Relaxed structures: Rb2TiBr4I2

In Rb2TiBr4I2, every Rb atom was replaced by K or Cs. Each began in the structure of Rb2TiBr4I2, and the atoms and the lattice relaxed within its symmetry.

Rb2TiBr4I2 (C2/m), relaxed in r2SCAN (VASP):
{"group": "C2/m", "cell": {"a": 13.468, "b": 7.63, "c": 7.678, "beta": 124.43}, "sites": [["Br", "8j", 0.014, 0.2322, 0.7837], ["I", "4i", 0.2496, 0.5, 0.7194], ["Rb", "4i", 0.2492, 0.5, 0.2298], ["Ti", "2a", 0, 0, 0]]}

Rb2TiBr4I2 (C2/m), relaxed in BEEF-vdW (VASP):
{"group": "C2/m", "cell": {"a": 13.821, "b": 7.831, "c": 7.858, "beta": 124.26}, "sites": [["Br", "8j", 0.0126, 0.2284, 0.7854], ["I", "4i", 0.2466, 0, 0.273], ["Rb", "4i", 0.2493, 0.5, 0.2337], ["Ti", "2a", 0, 0, 0]]}

Rb2TiBr4I2 (C2/m), relaxed in LDA (SIESTA):
{"group": "C2/m", "cell": {"a": 12.751, "b": 7.229, "c": 7.266, "beta": 124.69}, "sites": [["Br", "8j", 0.0124, 0.2413, 0.7725], ["I", "4i", 0.2397, 0.5, 0.7101], ["Rb", "4i", 0.2498, 0, 0.7689], ["Ti", "2a", 0, 0, 0]]}

K2TiBr4I2 (C2/m), relaxed in PBEsol (GPAW):
{"group": "C2/m", "cell": {"a": 13.047, "b": 7.332, "c": 7.523, "beta": 124.13}, "sites": [["Br", "8j", 0.0327, 0.2401, 0.8014], ["I", "4i", 0.2494, 0.5, 0.6811], ["K", "4i", 0.2498, 0, 0.7854], ["Ti", "2a", 0, 0, 0]]}

K2TiBr4I2 (C2/m), relaxed in BEEF-vdW (VASP):
{"group": "C2/m", "cell": {"a": 13.534, "b": 7.663, "c": 7.779, "beta": 123.11}, "sites": [["Br", "8j", 0.0367, 0.2334, 0.81], ["I", "4i", 0.2415, 0, 0.3139], ["K", "4i", 0.2461, 0.5, 0.2092], ["Ti", "2a", 0, 0, 0]]}

K2TiBr4I2 (C2/m), relaxed in LDA (SIESTA):
{"group": "C2/m", "cell": {"a": 12.725, "b": 7.053, "c": 7.176, "beta": 124.22}, "sites": [["Br", "8j", 0.0291, 0.2466, 0.7882], ["I", "4i", 0.2442, 0.5, 0.6756], ["K", "4i", 0.2472, 0, 0.7888], ["Ti", "2a", 0, 0, 0]]}

Cs2TiBr4I2 (started in Immm), relaxed in PBEsol (GPAW):
{"group": "I4/mmm", "cell": {"a": 7.775, "c": 10.704}, "sites": [["Br", "8h", 0.2273, 0.2273, 0], ["Cs", "4d", 0, 0.5, 0.25], ["I", "4e", 0, 0, 0.2582], ["Ti", "2a", 0, 0, 0]]}

Cs2TiBr4I2 (Immm), relaxed in BEEF-vdW (VASP):
{"group": "Immm", "cell": {"a": 8.153, "b": 8.154, "c": 11.349}, "sites": [["Br", "8n", 0.2203, 0.2203, 0], ["Cs", "4j", 0, 0.5, 0.25], ["I", "4i", 0, 0, 0.2488], ["Ti", "2a", 0, 0, 0]]}

Cs2TiBr4I2 (started in Immm), relaxed in HSE06 (VASP):
{"group": "C2/m", "cell": {"a": 13.716, "b": 8.006, "c": 8.014, "beta": 125.68}, "sites": [["Br", "8j", 0.0001, 0.2206, 0.7797], ["Cs", "4i", 0.2499, 0, 0.7498], ["I", "4i", 0.249, 0, 0.2489], ["Ti", "2a", 0, 0, 0]]}

Cs2TiBr4I2 (started in Immm), relaxed in LDA (SIESTA):
{"group": "C2/m", "cell": {"a": 12.678, "b": 7.495, "c": 7.492, "beta": 126.23}, "sites": [["Br", "8j", 0, 0.2339, 0.7661], ["Cs", "4i", 0.2499, 0.5, 0.2498], ["I", "4i", 0.2331, 0.5, 0.733], ["Ti", "2a", 0, 0, 0]]}

Cs2TiBr4I2 (C2/m), held on the lattice of Rb2TiBr4I2, relaxed in r2SCAN (VASP):
{"group": "C2/m", "cell": {"a": 13.468, "b": 7.632, "c": 7.672, "beta": 124.44}, "sites": [["Br", "8j", 0.0002, 0.2321, 0.7692], ["Cs", "4i", 0.2495, 0, 0.7488], ["I", "4i", 0.249, 0.5, 0.7499], ["Ti", "2a", 0, 0, 0]]}

Cs2TiBr4I2 (C2/m), held on the lattice of Rb2TiBr4I2, relaxed in PBEsol (GPAW):
{"group": "C2/m", "cell": {"a": 13.233, "b": 7.5, "c": 7.544, "beta": 124.52}, "sites": [["Br", "8j", 0.0001, 0.2347, 0.7666], ["Cs", "4i", 0.2495, 0, 0.7488], ["I", "4i", 0.2462, 0.5, 0.7471], ["Ti", "2a", 0, 0, 0]]}

Cs2TiBr4I2 (C2/m), held on the lattice of Rb2TiBr4I2, relaxed in BEEF-vdW (VASP):
{"group": "C2/m", "cell": {"a": 13.833, "b": 7.829, "c": 7.848, "beta": 124.33}, "sites": [["Br", "8j", 0.0002, 0.2283, 0.7723], ["Cs", "4i", 0.2498, 0, 0.7492], ["I", "4i", 0.247, 0, 0.2464], ["Ti", "2a", 0, 0, 0]]}

Cs2TiBr4I2 (C2/m), held on the lattice of Rb2TiBr4I2, relaxed in HSE06 (VASP):
{"group": "C2/m", "cell": {"a": 13.576, "b": 7.709, "c": 7.781, "beta": 124.17}, "sites": [["Br", "8j", 0.0008, 0.2284, 0.7744], ["Cs", "4i", 0.2493, 0, 0.7474], ["I", "4i", 0.2469, 0, 0.2449], ["Ti", "2a", 0, 0, 0]]}
